Relaxed structures: Ca2Ta2O7

In Ca2Ta2O7, one Ca atom in 8 was replaced by Zn, Ga or Er. All runs used one cell of 44 atoms, in which the atoms and the lattice relaxed.

Zn substituting for Ca in Ca2Ta2O7 (Fd-3m), 1 in 8, relaxed in PBEsol:
{"group": "P2/m", "cell": {"a": 7.312, "b": 7.375, "c": 10.389, "beta": 90.74}, "sites": [["Ca", "1a", 0, 0, 0], ["Ca", "1f", 0, 0.5, 0.5], ["Ca", "1h", 0.5, 0.5, 0.5], ["Ca", "4o", 0.2633, 0.2529, 0.754], ["O", "2m", 0.2372, 0, 0.1885], ["O", "2m", 0.2518, 0, 0.5714], ["O", "2m", 0.287, 0, 0.8968], ["O", "2n", 0.2442, 0.5, 0.3211], ["O", "2n", 0.2493, 0.5, 0.9308], ["O", "2n", 0.2545, 0.5, 0.6298], ["O", "4o", 0.0508, 0.3041, 0.1242], ["O", "4o", 0.0541, 0.1936, 0.3757], ["O", "4o", 0.4391, 0.3133, 0.1281], ["O", "4o", 0.4428, 0.1935, 0.3754], ["Ta", "1b", 0, 0.5, 0], ["Ta", "1c", 0, 0, 0.5], ["Ta", "1e", 0.5, 0.5, 0], ["Ta", "1g", 0.5, 0, 0.5], ["Ta", "4o", 0.2471, 0.2505, 0.2504], ["Zn", "1d", 0.5, 0, 0]]}

Zn substituting for Ca in Ca2Ta2O7 (Fd-3m), 1 in 8, relaxed in r2SCAN:
{"group": "P2/m", "cell": {"a": 7.328, "b": 7.388, "c": 10.409, "beta": 90.7}, "sites": [["Ca", "1a", 0, 0, 0], ["Ca", "1f", 0, 0.5, 0.5], ["Ca", "1h", 0.5, 0.5, 0.5], ["Ca", "4o", 0.2619, 0.2522, 0.754], ["O", "2m", 0.2379, 0, 0.1884], ["O", "2m", 0.2517, 0, 0.5711], ["O", "2m", 0.287, 0, 0.8967], ["O", "2n", 0.2444, 0.5, 0.3203], ["O", "2n", 0.2493, 0.5, 0.9316], ["O", "2n", 0.2541, 0.5, 0.6297], ["O", "4o", 0.0514, 0.3046, 0.1243], ["O", "4o", 0.0547, 0.1931, 0.3756], ["O", "4o", 0.4389, 0.3132, 0.1279], ["O", "4o", 0.4422, 0.193, 0.3755], ["Ta", "1b", 0, 0.5, 0], ["Ta", "1c", 0, 0, 0.5], ["Ta", "1e", 0.5, 0.5, 0], ["Ta", "1g", 0.5, 0, 0.5], ["Ta", "4o", 0.2474, 0.2504, 0.2503], ["Zn", "1d", 0.5, 0, 0]]}

Ga substituting for Ca in Ca2Ta2O7 (Fd-3m), 1 in 8, relaxed in PBEsol:
44
Lattice="0 5.2215 -5.2215 -0.0598 5.1683 5.1683 10.3874 -0.0599 -0.0599" pbc="T T T"
Ca 3.937 3.948 -3.823
O -0.01 5.216 -3.222
O 2.638 2.63 -2.606
O 5.752 2.571 -2.634
O 7.857 4.446 -2.579
O 2.564 5.798 -2.64
O 4.499 7.856 -2.578
O 5.085 5.095 -1.93
Ta 6.471 3.886 -1.37
Ca 9.005 6.339 -1.432
Ca 6.441 9.057 -1.372
Ca 3.874 1.344 -1.308
Ca 1.277 3.906 -1.33
Ta 3.852 6.505 -1.337
Ta 1.247 9.073 -1.328
O 2.531 7.786 -0.59
O 7.674 2.417 -0.546
O 8.383 10.262 -0.172
O 10.364 1.97 -0.073
O 10.304 5.122 -0.114
O 7.19 5.15 -0.055
O 2.045 0.008 -0.005
O 3.138 5.186 -0.016
O 5.158 7.247 -0.046
O -0.036 8.334 -0.041
O 5.268 3.062 0.099
O 5.476 0.232 0.179
O 7.724 7.73 0.437
O 2.578 2.589 0.546
Ga 6.471 1.622 0.894
Ca 9.068 3.824 1.172
Ca 1.247 6.503 1.241
Ta 6.441 6.456 1.228
Ta 9.03 9.021 1.179
Ta 1.277 1.302 1.274
Ta 3.847 3.905 1.287
O 5.15 5.184 2.015
O 7.465 2.337 2.284
O 7.732 5.669 2.5
O 9.744 7.7 2.498
O 0.509 2.581 2.568
O 2.542 4.592 2.588
O -0.047 5.156 3.152
Ta 9.035 6.398 3.779

Ga substituting for Ca in Ca2Ta2O7 (Fd-3m), 1 in 8, relaxed in r2SCAN:
44
Lattice="0 5.2309 -5.2309 -0.0607 5.1802 5.1802 10.4131 -0.0607 -0.0607" pbc="T T T"
Ca 3.945 3.957 -3.841
O -0.009 5.222 -3.232
O 2.645 2.635 -2.612
O 5.776 2.575 -2.64
O 7.877 4.455 -2.585
O 2.569 5.814 -2.64
O 4.507 7.872 -2.577
O 5.096 5.106 -1.934
Ta 6.487 3.903 -1.382
Ca 9.029 6.362 -1.436
Ca 6.456 9.075 -1.374
Ca 3.887 1.344 -1.311
Ca 1.28 3.914 -1.332
Ta 3.862 6.517 -1.336
Ta 1.25 9.088 -1.326
O 7.692 2.421 -0.552
O 2.537 7.802 -0.593
O 8.406 10.278 -0.171
O 10.391 1.965 -0.071
O 10.328 5.132 -0.114
O 7.197 5.161 -0.054
O 2.047 0.005 -0.002
O 3.154 5.193 -0.012
O 5.17 7.254 -0.042
O -0.038 8.355 -0.04
O 5.282 3.073 0.1
O 5.501 0.248 0.184
O 7.742 7.743 0.448
O 2.583 2.592 0.556
Ga 6.487 1.644 0.877
Ca 9.087 3.832 1.176
Ta 6.456 6.465 1.236
Ta 9.051 9.037 1.184
Ta 1.28 1.301 1.281
Ta 3.853 3.909 1.293
Ca 1.25 6.51 1.252
O 5.162 5.193 2.017
O 7.473 2.337 2.273
O 7.751 5.685 2.508
O 9.759 7.713 2.508
O 0.513 2.584 2.577
O 2.546 4.598 2.596
O -0.047 5.166 3.164
Ta 9.06 6.409 3.792

Er substituting for Ca in Ca2Ta2O7 (Fd-3m), 1 in 8, spin-polarized, relaxed in PBEsol:
{"group": "P2/m", "cell": {"a": 7.359, "b": 7.351, "c": 10.409, "beta": 90.03}, "sites": [["Ca", "1d", 0.5, 0, 0], ["Ca", "1f", 0, 0.5, 0.5], ["Ca", "1h", 0.5, 0.5, 0.5], ["Ca", "4o", 0.2497, 0.2513, 0.7489], ["Er", "1a", 0, 0, 0], ["O", "2m", 0.2422, 0, 0.1751], ["O", "2m", 0.2469, 0, 0.8761], ["O", "2m", 0.25, 0, 0.5687], ["O", "2n", 0.2456, 0.5, 0.3143], ["O", "2n", 0.25, 0.5, 0.9319], ["O", "2n", 0.2506, 0.5, 0.6242], ["O", "4o", 0.0541, 0.3031, 0.1233], ["O", "4o", 0.0568, 0.1931, 0.3749], ["O", "4o", 0.4423, 0.1926, 0.3739], ["O", "4o", 0.4434, 0.3058, 0.1248], ["Ta", "1b", 0, 0.5, 0], ["Ta", "1c", 0, 0, 0.5], ["Ta", "1e", 0.5, 0.5, 0], ["Ta", "1g", 0.5, 0, 0.5], ["Ta", "4o", 0.2501, 0.2491, 0.2499]]}
